Tetragonal MnSiF6 from first principles

This crystal was built from MgSiF6 (P4/mmm; itself made from AlF3 by substitution) by replacing Mg by Mn.

How was it computed?
We optimised the atoms and lattice with plane-wave rev-vdW-DF2 in VASP, keeping the symmetry.

Computing times, on virtual CPUs of a shared server
Method | k-points | One run
rev-vdW-DF2 (VASP) | 9×9×4 | 3.3 min on 6 CPUs
One run is the wall time to compute the 8-atom cell from scratch, at fixed geometry with those k-points, plus any analysis of its bands, orbitals and charges, which differs between methods.

A machine-learned potential finds that this structure, once disturbed, distorts and gains at least 165 meV per atom. The density of states is a broadened average over interpolated bands, and can be 20% or more from the value at the Fermi level itself. rev-vdW-DF2 often misses the gap of magnetic compounds like this one. The formation energy's elemental references include antiferromagnetic fcc Mn. The spins were started parallel, and another order may lie lower.

Where are the atoms?
Tetragonal, P4/mmm (No. 123), with a = 3.802 Å, c = 8.080 Å
F 2f (0, 1/2, 0), 2g (0, 0, 0.297), 2e (0, 1/2, 1/2)
Mn 1a (0, 0, 0)
Si 1b (0, 0, 1/2)

What does the calculation predict?
Property | rev-vdW-DF2
Formation energy (eV/atom) | −2.635
Spin moment per atom (μB) | 0.58
Volume per atom (Å³) | 14.60
Density of states at E_F (states/eV per atom) | 0.10

It has no band gap in rev-vdW-DF2, and the states at the Fermi level are mainly Mn d, F p and Si s.